Hg5S4Se (I-4)

This crystal was derived from Zn5S4Se (I-4; itself made from ZnS by substitution) by replacing Zn by Hg.

Method
The geometry is from r2SCAN (our DFT code, 500 eV cutoff) under symmetry constraints. Values from PBEsol (our DFT code) follow a separate relaxation.

Computing times, on virtual CPUs of a shared AMD EPYC server
Method | k-points | One run
r2SCAN (our DFT code) | 5×5×5 | 2 min on 1 CPU
PBEsol (our DFT code) | 5×5×5 | 65 s on 1 CPU
HLE17 (VASP) | 5×5×5 | not given
HSE06 (VASP) | 3×3×3 | not given
One run is the wall time to compute the 10-atom cell from scratch, at fixed geometry with those k-points, plus any analysis of its bands, orbitals and charges, which differs between methods.

The formation energy's elemental references include the S8 molecule. For the thermal conductivity, force constants were fitted to randomly displaced supercells, with k-meshes of their own, for the phonons' Boltzmann equation with three-phonon, four-phonon and isotope scattering. The crystal is perfect, ordered and at its 0 K volume, and conduction and scattering by electrons are left out. With PBEsol, half of about 90 measured crystals came within a fifth and nine in ten within a factor of 1.7, not counting the softest and most anharmonic, for which no value is given. Heat that tunnels between modes is added, by Wigner's formula. Where a gap was too narrow for Born charges, long-range dipole forces are left out, which in tests changed a value by up to about 10%. Where vibrations are sensitive to thermal motion, as here, PBEsol has typically come out a sixth too low. A random alloy can conduct several times less than an ordered one, and tens of times less if its masses differ widely.

Structure
data_Hg5S4Se
_symmetry_space_group_name_H-M 'I-4'
_symmetry_Int_Tables_number 82
_cell_length_a 9.448
_cell_length_b 9.448
_cell_length_c 5.983
_cell_angle_alpha 90
_cell_angle_beta 90
_cell_angle_gamma 90
loop_
_atom_site_label
_atom_site_fract_x
_atom_site_fract_y
_atom_site_fract_z
S1 0.1971 0.5996 0.0013
Hg1 0.2963 0.396 0.2382
Hg2 0.5 0 0.25
Se1 0 0 0

Properties
Property | Method and value
Formation energy (eV/atom) | r2SCAN gives −0.232, PBEsol gives −0.201
Volume per atom (Å³) | r2SCAN gives 26.70, PBEsol gives 26.01
Mean lattice thermal conductivity at 300 K (W/(m K)) | PBEsol gives 1.1

It has no band gap in r2SCAN. The hybrid HSE06 in the program VASP disagrees on the band gap, giving 0.26 eV.

Stability
At 0 K, r2SCAN finds no imaginary vibration at the zone centre.